C4H12CdI2N4Se4 (Fdd2)

This crystal was modelled from C4H12CdI2N4O4 (Fdd2) by replacing O by Se.

rVV10: plane-wave DFT (our DFT code), gave the structure
HSE06+D3(BJ): hybrid DFT (our DFT code), at the rVV10 geometry

Computing times, on virtual CPUs of a shared Intel Xeon server
Method | k-points | One run
rVV10 (our DFT code) | 3×3×3 | 2.6 min on 4 CPUs
r2SCAN+D3(BJ) (VASP) | 3×3×3 | not given
MGGAC (VASP) | 3×3×3 | not given
HSE06+D3(BJ) (our DFT code) | 2×2×2 | 52 s on 8 CPUs
DD-r2SCANH (VASP) | 2×2×2 | not given
One run is the wall time to compute the 54-atom cell from scratch, at fixed geometry with those k-points, plus any analysis of its bands, orbitals and charges, which differs between methods. One run of DD-r2SCANH (VASP) leaves out the run for its permittivity.

An atom moved by 1.6 Å as the cell relaxed, so its bonds may not be those that it was built with. The last rVV10 run on this cell left a force of 0.17 eV/Å, so it isn't at rest in the electronic state that this run found. Spin-orbit coupling is left out of the properties listed below, though the crystal holds I. The formation energy's elemental references include diamond-cubic C and the I2 molecule.

Orthorhombic, Fdd2 (No. 43), with a = 13.506 Å, b = 30.991 Å, c = 8.370 Å
H 16b (0.2010, 0.1265, 0.124), 16b (0.2970, 0.0948, 0.045), 16b (0.1369, 0.2390, 0.238), 16b (0.1427, 0.2942, 0.197), 16b (0.0641, 0.1107, 0.572), 16b (0.0208, 0.2058, 0.593)
C 16b (0.0082, 0.1023, 0.661), 16b (0.0118, 0.2642, 0.138)
N 16b (0.2471, 0.1196, 0.029), 16b (0.1036, 0.2660, 0.190)
Se 16b (0.4371, 0.0517, 0.146), 16b (0.1874, 0.0357, 0.382)
Cd 8a (0, 0, 0.365)
I 16b (0.2007, 0.1715, 0.403)

Band gap (eV): rVV10 gives 1.89, HSE06+D3(BJ) gives 2.99
Formation energy (eV/atom): rVV10 gives −0.159
Volume per atom (Å³): rVV10 gives 16.22

In rVV10 the gap is indirect; the valence edge is mainly Se p and I p; the conduction edge is mainly C p and N p. The hybrid DD-r2SCANH in the program VASP disagrees on the band gap, giving 4.08 eV. The machine-learned potential MACE-MPA-0+D3(BJ) has no result, as it relaxes the crystal to another structure.